Relaxed structures: Pb2WMoO8

In Pb2WMoO8, one Pb atom in 4 (site 1 of 2) was replaced by Ga, In or Sb. All runs used one cell of 24 atoms, in which the atoms and the lattice relaxed.

Pb2WMoO8 (C2), relaxed in PBE (VASP):
{"group": "C2", "cell": {"a": 7.817, "b": 12.268, "c": 5.527, "beta": 135.0}, "sites": [["Mo", "2b", 0, 0.75, 0.5], ["O", "4c", 0.1373, 0.6693, 0.4051], ["O", "4c", 0.1373, 0.0812, 0.9013], ["O", "4c", 0.2321, 0.8306, 0.8694], ["O", "4c", 0.2359, 0.9189, 0.3732], ["Pb", "2a", 0, 0.5, 0], ["Pb", "2b", 0, 0.25, 0.5], ["W", "2a", 0, 0, 0]]}

Ga substituting for Pb (site 1 of 2) in Pb2WMoO8 (C2), 1 in 4, spin-polarized, relaxed in PBE (VASP):
24
Lattice="-2.8189 -6.186 2.7572 2.8189 -6.186 -2.7572 5.4468 0 5.3332" pbc="T T T"
Pb 0 -6.199 0
Mo 2.69 -2.973 0.012
W 0 -0.127 0
Pb 2.7 -9.375 0.096
O 1.438 -4.023 0.687
O 4.757 -8.205 1.196
O 0.869 -1.066 1.318
O 1.94 -7.161 1.395
O -0.886 -8.169 1.485
O 4.009 -5.122 1.92
O 1.146 -10.083 2.002
O -1.577 -5.266 1.998
W 2.723 -6.127 2.667
Ga 2.723 -0.754 2.667
O 4.3 -10.083 3.331
O 7.024 -5.266 3.335
O 1.438 -5.122 3.413
O 6.332 -8.169 3.848
O 3.507 -7.161 3.938
O 4.578 -1.066 4.015
O 0.69 -8.205 4.137
O 4.009 -4.023 4.646
Pb 2.747 -9.375 5.237
Mo 2.756 -2.973 5.321

In substituting for Pb (site 1 of 2) in Pb2WMoO8 (C2), 1 in 4, spin-polarized, relaxed in PBE (VASP):
24
Lattice="-2.7716 -6.1086 2.7376 2.7716 -6.1086 -2.7376 5.5043 0 5.436" pbc="T T T"
Pb 0 -6.121 0
Mo 2.738 -3.004 0.027
W 0 -0.033 0
Pb 2.744 -9.207 0.059
O 1.477 -4.026 0.767
O 0.809 -0.988 1.323
O 4.769 -8.116 1.356
O 1.96 -7.118 1.443
O -0.816 -8.133 1.487
O 4.052 -5.131 1.928
O 1.241 -10.077 2.003
O -1.495 -5.126 1.977
W 2.752 -6.108 2.718
In 2.752 -0.276 2.718
O 4.264 -10.077 3.433
O 1.453 -5.131 3.508
O 6.999 -5.126 3.459
O 6.32 -8.133 3.95
O 3.545 -7.118 3.993
O 0.735 -8.116 4.08
O 4.695 -0.988 4.113
O 4.027 -4.026 4.669
Pb 2.76 -9.207 5.377
Mo 2.767 -3.004 5.409
